Computed properties of GaAl4 (C2/m)

The starting structure is that of Al (Fm-3m), with 1/5 of the Al replaced by Ga in one ordered arrangement.

The geometry is from PBEsol (GPAW, 350 eV cutoff) under symmetry constraints. Values from the machine-learned potential MACE-MPA-0 follow a separate relaxation.

Computing times, on virtual CPUs of a shared server
Method | k-points | One run
PBEsol (GPAW) | 14×14×14 | 2.8 min on 8 CPUs
MACE-MPA-0 | n/a | under 1 s on 1 CPU
One run is the wall time to compute the 5-atom cell from scratch, at fixed geometry with those k-points, plus any analysis of its bands, orbitals and charges, which differs between methods.

The density of states is a broadened average over interpolated bands, and can be 20% or more from the value at the Fermi level itself.

Formation energy (eV/atom): PBEsol gives 0.007, MACE-MPA-0 gives 0.010
Volume per atom (Å³): PBEsol gives 16.48, MACE-MPA-0 gives 16.71
Bulk modulus (GPa): MACE-MPA-0 gives 78
Density of states at E_F (states/eV per atom): PBEsol gives 0.41

It has no band gap in PBEsol, and the states at the Fermi level are mainly Al p and Al s.

At 0 K, MACE-MPA-0 finds no imaginary vibration in a supercell of 80 atoms.

The crystal is monoclinic (C2/m). Its primitive cell in POSCAR format:
GaAl4
1.0
0 -2.8588 0
-4.7507 1.4294 0.0117
-1.2805 -1.4295 -6.0634
Al Ga
4 1
Direct
0.8985 0.096 0.299
0.3014 0.6996 0.0967
0.6986 0.3004 0.9033
0.1015 0.904 0.701
0.5 0.5 0.5